Ga5PBi3Sb (Imm2)

Ga5PBi3Sb was modelled from Al5PAs3Sb (Imm2; itself made from AlAs by substitution) by replacing Al by Ga, then replacing As by Bi.

The geometry is from r2SCAN (our DFT code, 500 eV cutoff) under symmetry constraints. Values from PBEsol (our DFT code) and the machine-learned potential PET-OMat-S follow a separate relaxation.

Computing times, on virtual CPUs of a shared AMD EPYC server
Method | k-points | One run
r2SCAN (our DFT code) | 7×7×7 | 3.8 min on 1 CPU
PBEsol (our DFT code) | 7×7×7 | 2.2 min on 1 CPU
LAK (VASP) | 7×7×7 | not given
HSE06 (our DFT code) | 7×7×7 | 78 s on 16 CPUs
sX-LDA (VASP) | 4×4×4 | not given
PET-OMat-S | n/a | under 1 s on 1 CPU
One run is the wall time to compute the 10-atom cell from scratch, at fixed geometry with those k-points, plus any analysis of its bands, orbitals and charges, which differs between methods.

The formation energy's elemental references include orthorhombic P. The density of states is a broadened average over interpolated bands, and can be 20% or more from the value at the Fermi level itself.

The crystal is orthorhombic (Imm2). Its primitive cell in fractional coordinates:
a, b, c = 4.328, 4.329, 15.648 Å; α, β, γ = 97.95°, 82.05°, 90°
Ga 0.992 0.008 0.0161
Ga 0.5987 0.4013 0.8027
Ga 0.2055 0.7945 0.589
Ga 0.8116 0.1884 0.3767
Ga 0.3923 0.6077 0.2155
P 0.8519 0.6481 0.2962
Bi 0.0454 0.4546 0.9091
Bi 0.652 0.848 0.696
Bi 0.2584 0.2416 0.4832
Sb 0.4422 0.0578 0.1156

At 0 K, r2SCAN finds no imaginary vibration at the zone centre.

Property | Method and value
Formation energy (eV/atom) | r2SCAN gives −0.097, PBEsol gives −0.012, PET-OMat-S gives −0.027
Volume per atom (Å³) | r2SCAN gives 28.76, PBEsol gives 28.47, PET-OMat-S gives 30.12
Bulk modulus (GPa) | PBEsol gives 49, PET-OMat-S gives 41
Density of states at E_F (states/eV per atom) | r2SCAN gives 0.05, PBEsol gives 0.10
Shear modulus (GPa) | PBEsol gives 24, PET-OMat-S gives 24
Debye temperature from elasticity (K) | PBEsol gives 206, PET-OMat-S gives 207

It has no band gap in r2SCAN, and the states at the Fermi level are mainly Bi p and Ga p. It has none in HSE06 either.